Orthorhombic NdNi2Al5 from first principles

NdNi2Al5 was derived from LaNi2Al5 (Immm) by replacing La by Nd.

Method
Structure relaxed by PBEsol in the program VASP. Relaxed separately: the machine-learned potential MACE-MPA-0.

Computing times, on virtual CPUs of a shared AMD EPYC server
Method | k-points | One run
PBEsol (VASP) | 10×10×10 | 6.7 min on 16 CPUs
MACE-MPA-0 | n/a | under 1 s on 1 CPU
One run is the wall time to compute the 8-atom cell from scratch, at fixed geometry with those k-points, plus any analysis of its bands, orbitals and charges, which differs between methods.

PBEsol: Without U the 4f levels lie too near the Fermi level. The spins were started parallel, and another order may lie lower.

Structure
The crystal is orthorhombic (Immm). Its primitive cell in JSON:
{"lattice_angstrom": [[-1.9763, 3.4746, 4.7938], [1.9763, -3.4746, 4.7938], [1.9763, 3.4746, -4.7938]], "species": ["Al", "Al", "Al", "Al", "Al", "Ni", "Ni", "Nd"], "fractional": [[0.5, 0.0, 0.5], [0.534, 0.3421, 0.1919], [0.466, 0.6579, 0.8081], [0.1502, 0.3421, 0.8081], [0.8498, 0.6579, 0.1919], [0.2637, 0.7637, 0.5], [0.7363, 0.2363, 0.5], [0.0, 0.0, 0.0]]}

Properties
Property | Method and value
Formation energy (eV/atom) | PBEsol gives −0.584, MACE-MPA-0 gives −0.590
Spin moment per atom (μB) | PBEsol gives 0.43
Volume per atom (Å³) | PBEsol gives 16.46, MACE-MPA-0 gives 16.86
Bulk modulus (GPa) | MACE-MPA-0 gives 98

It has no band gap in PBEsol, and the states at the Fermi level are mainly Nd f.

Experiment
The measured lattice constant a is 3.9792 Å (Li et al., 2018), while PBEsol gives 3.953 Å. The measured lattice constant b is 7.0508 Å (Li et al., 2018), while PBEsol gives 6.949 Å. The measured lattice constant c is 9.569 Å (Li et al., 2018), while PBEsol gives 9.588 Å. The measured volume per atom is 16.78 Å³ (Li et al., 2018), while PBEsol gives 16.46 Å³.

Stability
At 0 K, MACE-MPA-0 finds no imaginary vibration in a supercell of 64 atoms.